Relaxed structures: Be2W

One point defect at a time was put into Be2W: Be vacancy (site 1 of 2); Be vacancy (site 2 of 2); Be-on-W antisite. The perfect cell has 36 atoms. Its lattice was held, and the atoms relaxed.

A neutral Be vacancy (site 1 of 2) in Be2W (P63/mmc), 36-atom cell, relaxed in r2SCAN:
{"group": "P-31m", "cell": {"a": 7.691, "c": 7.304}, "sites": [["Be", "1b", 0, 0, 0.5], ["Be", "2c", "1/3", "2/3", 0], ["Be", "2d", "1/3", "2/3", 0.5], ["Be", "6k", 0, 0.1708, 0.7505], ["Be", "12l", 0.1634, 0.497, 0.7497], ["W", "6k", 0, 0.3322, 0.436], ["W", "6k", 0, 0.3336, 0.0626]]}

A neutral Be vacancy (site 1 of 2) in Be2W (P63/mmc), 36-atom cell, relaxed in PBEsol:
{"group": "P-31m", "cell": {"a": 7.663, "c": 7.276}, "sites": [["Be", "1b", 0, 0, 0.5], ["Be", "2c", "1/3", "2/3", 0], ["Be", "2d", "1/3", "2/3", 0.5], ["Be", "6k", 0, 0.1706, 0.7511], ["Be", "12l", 0.1635, 0.497, 0.7497], ["W", "6k", 0, 0.3322, 0.4359], ["W", "6k", 0, 0.3337, 0.0626]]}

A neutral Be vacancy (site 2 of 2) in Be2W (P63/mmc), 36-atom cell, relaxed in r2SCAN:
{"group": "Amm2", "cell": {"a": 7.304, "b": 13.322, "c": 7.691}, "sites": [["Be", "2a", 0, 0, 0.8382], ["Be", "4c", 0.2481, 0, 0.6648], ["Be", "4d", 0, 0.0816, 0.0822], ["Be", "4d", 0, 0.0855, 0.5813], ["Be", "4d", 0, 0.1674, 0.3358], ["Be", "4d", 0, 0.2486, 0.5807], ["Be", "4e", 0.5, 0.0815, 0.2564], ["Be", "4e", 0.5, 0.0865, 0.7533], ["Be", "4e", 0.5, 0.1666, 0.9968], ["Be", "4e", 0.5, 0.2484, 0.7513], ["Be", "8f", 0.2497, 0.1665, 0.1664], ["W", "4c", 0.1855, 0, 0.3341], ["W", "4c", 0.3136, 0, 0.0001], ["W", "8f", 0.1877, 0.1664, 0.8321], ["W", "8f", 0.3131, 0.1671, 0.4993]]}

A neutral Be vacancy (site 2 of 2) in Be2W (P63/mmc), 36-atom cell, relaxed in PBEsol:
{"group": "Amm2", "cell": {"a": 7.276, "b": 13.272, "c": 7.663}, "sites": [["Be", "2b", 0.5, 0, 0.5046], ["Be", "4c", 0.2514, 0, 0.3312], ["Be", "4d", 0, 0.0812, 0.9238], ["Be", "4d", 0, 0.0863, 0.4195], ["Be", "4d", 0, 0.1665, 0.6635], ["Be", "4d", 0, 0.2484, 0.4179], ["Be", "4e", 0.5, 0.0817, 0.7488], ["Be", "4e", 0.5, 0.0854, 0.248], ["Be", "4e", 0.5, 0.1674, 0.0024], ["Be", "4e", 0.5, 0.2486, 0.2475], ["Be", "8f", 0.2503, 0.1664, 0.8331], ["W", "4c", 0.1864, 0, 0.6668], ["W", "4c", 0.3144, 0, 0.0007], ["W", "8f", 0.1868, 0.1672, 0.1659], ["W", "8f", 0.3123, 0.1664, 0.4989]]}

A neutral Be-on-W antisite in Be2W (P63/mmc), 36-atom cell, relaxed in r2SCAN:
{"group": "P31m", "cell": {"a": 7.691, "c": 7.304}, "sites": [["Be", "1a", 0, 0, 0.0496], ["Be", "3c", 0, 0.4961, 0.2499], ["Be", "3c", 0, 0.6619, 0.9997], ["Be", "3c", 0, 0.6674, 0.4945], ["Be", "3c", 0, 0.8378, 0.7503], ["Be", "6d", 0.1638, 0.335, 0.2502], ["Be", "6d", 0.1687, 0.6652, 0.7527], ["W", "1a", 0, 0, 0.4366], ["W", "2b", "1/3", "2/3", 0.066], ["W", "2b", "1/3", "2/3", 0.4403], ["W", "3c", 0, 0.3322, 0.5644], ["W", "3c", 0, 0.3349, 0.9359]]}

A neutral Be-on-W antisite in Be2W (P63/mmc), 36-atom cell, relaxed in PBEsol:
{"group": "P31m", "cell": {"a": 7.663, "c": 7.276}, "sites": [["Be", "1a", 0, 0, 0.9512], ["Be", "3c", 0, 0.1623, 0.2502], ["Be", "3c", 0, 0.3326, 0.5053], ["Be", "3c", 0, 0.3383, 0.0002], ["Be", "3c", 0, 0.5039, 0.7501], ["Be", "6d", 0.164, 0.8286, 0.7496], ["Be", "6d", 0.1684, 0.5035, 0.2473], ["W", "1a", 0, 0, 0.5643], ["W", "2b", "1/3", "2/3", 0.5596], ["W", "2b", "1/3", "2/3", 0.934], ["W", "3c", 0, 0.666, 0.0637], ["W", "3c", 0, 0.6679, 0.4358]]}
